Relaxed structures: NaIO2F2

Biaxial strain was applied to NaIO2F2 in the (010) plane. Positive strain is tensile. The atoms and the rest of the lattice relaxed, so that the only stress is the imposed one.

NaIO2F2 (Cmcm), relaxed in PBEsol (VASP):
{"group": "Cmcm", "cell": {"a": 7.08, "b": 7.354, "c": 7.168}, "sites": [["F", "8g", 0.2108, 0.0296, 0.75], ["I", "4c", 0, 0.4686, 0.25], ["Na", "4a", 0, 0, 0], ["O", "8f", 0, 0.3139, 0.0556]]}

NaIO2F2 (Cmcm), -1.2% biaxial strain in the (010) plane, relaxed in PBEsol (VASP):
{"group": "Cmcm", "cell": {"a": 6.995, "b": 7.382, "c": 7.082}, "sites": [["F", "8g", 0.208, 0.0302, 0.75], ["I", "4c", 0, 0.4691, 0.25], ["Na", "4a", 0, 0, 0], ["O", "8f", 0, 0.3141, 0.0537]]}

NaIO2F2 (Cmcm), +1.2% biaxial strain in the (010) plane, relaxed in PBEsol (VASP):
{"group": "Cmcm", "cell": {"a": 7.165, "b": 7.328, "c": 7.254}, "sites": [["F", "8g", 0.2137, 0.0293, 0.75], ["I", "4c", 0, 0.4679, 0.25], ["Na", "4a", 0, 0, 0], ["O", "8f", 0, 0.3134, 0.0575]]}

NaIO2F2 (Cmcm), +2.4% biaxial strain in the (010) plane, relaxed in PBEsol (VASP) (doubtful):
{"group": "Cmcm", "cell": {"a": 7.25, "b": 7.304, "c": 7.34}, "sites": [["F", "8g", 0.2168, 0.0294, 0.75], ["I", "4c", 0, 0.4669, 0.25], ["Na", "4a", 0, 0, 0], ["O", "8f", 0, 0.3128, 0.0593]]}

NaIO2F2 (Cmcm), +2.4% biaxial strain in the (010) plane, other dimensions held, relaxed in PBEsol (VASP):
{"group": "Cmcm", "cell": {"a": 7.25, "b": 7.354, "c": 7.34}, "sites": [["F", "8g", 0.2167, 0.0296, 0.75], ["I", "4c", 0, 0.4659, 0.25], ["Na", "4a", 0, 0, 0], ["O", "8f", 0, 0.3129, 0.0592]]}
